Computed properties of BiTe2Cl4 (P-1)

This crystal was modelled from BiTe2Br4 (P-1) by replacing Br by Cl.

We optimised the atoms and lattice with plane-wave HSE06+D3 in VASP, keeping the symmetry. For comparison we relaxed it with r2SCAN+D3(BJ) (VASP) and the machine-learned potential PET-OMat-S+D3(BJ).

Computing times, on virtual CPUs of a shared Intel Xeon server
Method | k-points | One run
HSE06+D3 (VASP) | 3×2×2 | not given
r2SCAN+D3(BJ) (VASP) | 4×3×3 | not given
GLLB-SC (GPAW) | 4×3×3 | 5.1 min on 2 CPUs
rMGGAC (VASP) | 4×3×3 | not given
MN12-SX (VASP) | 2×2×2 | not given
PET-OMat-S+D3(BJ) | n/a | under 1 s on 1 CPU
One run is the wall time to compute the 14-atom cell from scratch, at fixed geometry with those k-points, plus any analysis of its bands, orbitals and charges, which differs between methods. Semilocal runs correct the energies, forces and stresses of HSE06+D3 (VASP) for a coarse k-mesh, and a single run's time leaves them out.

Spin-orbit coupling is left out of the properties listed below, though the crystal holds Bi and Te. HSE06+D3 (VASP): In tests on layered crystals, this functional mostly had a layer's own lattice within 1%, but put the layers 2 to 3% too far apart. The HSE06+D3 k-mesh is coarse, which can put its gap about 0.05 eV off.

Property | Method and value
Band gap (eV) | HSE06+D3 gives 1.81, r2SCAN+D3(BJ) gives 1.30
Formation energy (eV/atom) | r2SCAN+D3(BJ) gives −0.805, PET-OMat-S+D3(BJ) gives −0.862
Volume per atom (Å³) | HSE06+D3 gives 34.18, r2SCAN+D3(BJ) gives 32.49, PET-OMat-S+D3(BJ) gives 32.54
Bulk modulus (GPa) | PET-OMat-S+D3(BJ) gives 10

In HSE06+D3 the valence edge is mainly Te p and Cl p; the conduction edge is mainly Te p. Local-orbital LDA in the program SIESTA disagrees on the band gap, giving 0.72 eV.

At 0 K, PET-OMat-S+D3(BJ) finds no imaginary vibration in a supercell of 56 atoms.

data_BiTe2Cl4
_symmetry_space_group_name_H-M 'P-1'
_symmetry_Int_Tables_number 2
_cell_length_a 7.207
_cell_length_b 7.412
_cell_length_c 9.234
_cell_angle_alpha 96.27
_cell_angle_beta 98.03
_cell_angle_gamma 98.66
loop_
_atom_site_label
_atom_site_fract_x
_atom_site_fract_y
_atom_site_fract_z
Cl1 0.033 0.0922 0.2866
Cl2 0.0892 0.416 0.6739
Cl3 0.3102 0.4774 0.1392
Cl4 0.5229 0.2543 0.4803
Te1 0.7234 0.1773 0.032
Te2 0.3971 0.1165 0.8425
Bi1 0.2195 0.419 0.3954